Ga2Si2S5O (Cm)

This crystal was derived from AlSiO3 (P-31m) by replacing 83.3% of the O by S in an ordered pattern, then replacing Al by Ga.

We optimised the atoms and lattice with plane-wave HSE06 in our DFT code, keeping the symmetry. For comparison we relaxed it with r2SCAN (our DFT code) and the machine-learned potential SevenNet-l3i5.

Computing times, on virtual CPUs of a shared AMD EPYC server
Method | k-points | One run
HSE06 (our DFT code) | 5×5×4 | 96 s on 2 CPUs
r2SCAN (our DFT code) | 5×5×4 | 68 s on 1 CPU
r2SCAN+D3(BJ)-ATM (our DFT code) | 5×5×4 | 36 s on 1 CPU
mTASK (VASP) | 5×5×4 | not given
DD-r2SCANH (our DFT code) | 3×3×3 | 82 s on 1 CPU
SevenNet-l3i5 | n/a | under 1 s on 1 CPU
One run is the wall time to compute the 10-atom cell from scratch, at fixed geometry with those k-points, plus any analysis of its bands, orbitals and charges, which differs between methods. One run of DD-r2SCANH (our DFT code) leaves out the run for its permittivity.

The formation energy's elemental references include the S8 molecule.

Property | HSE06 | r2SCAN | SevenNet-l3i5
Band gap (eV) | 2.03 | 1.46 | n/a
Formation energy (eV/atom) | −0.782 | −0.845 | −0.708
Volume per atom (Å³) | 18.17 | 18.21 | 18.77
Harmonic-mean electron mass (m_e) | n/a | 0.546 | n/a
Harmonic-mean hole mass (m_e) | n/a | 0.73 | n/a
Highest TO phonon at Γ (cm⁻¹) | n/a | n/a | 675

In HSE06 the gap is indirect.

At 0 K, PBEsol in our DFT code finds no imaginary vibration at the zone centre, though SevenNet-l3i5 finds a vibration that is very soft or unstable.

The crystal is monoclinic (Cm). Its primitive cell in POSCAR format:
Ga2Si2S5O
1.0
5.0953 -0.1186 -2.8748
-5.0953 -0.1186 -2.8748
0 6.2126 0.2841
S O Ga Si
5 1 2 2
Direct
0.3582 0.0218 0.2471
0.6304 0.9841 0.7714
0.0218 0.3582 0.2471
0.9841 0.6304 0.7714
0.3411 0.3411 0.7655
0.7003 0.7003 0.1738
0.3579 0.6716 0.0185
0.6716 0.3579 0.0185
0.9633 0.9633 0.3008
0.9713 0.9713 0.6857

Ga has 1 O at 2.11 and 5 S at 2.38 to 2.52 Å.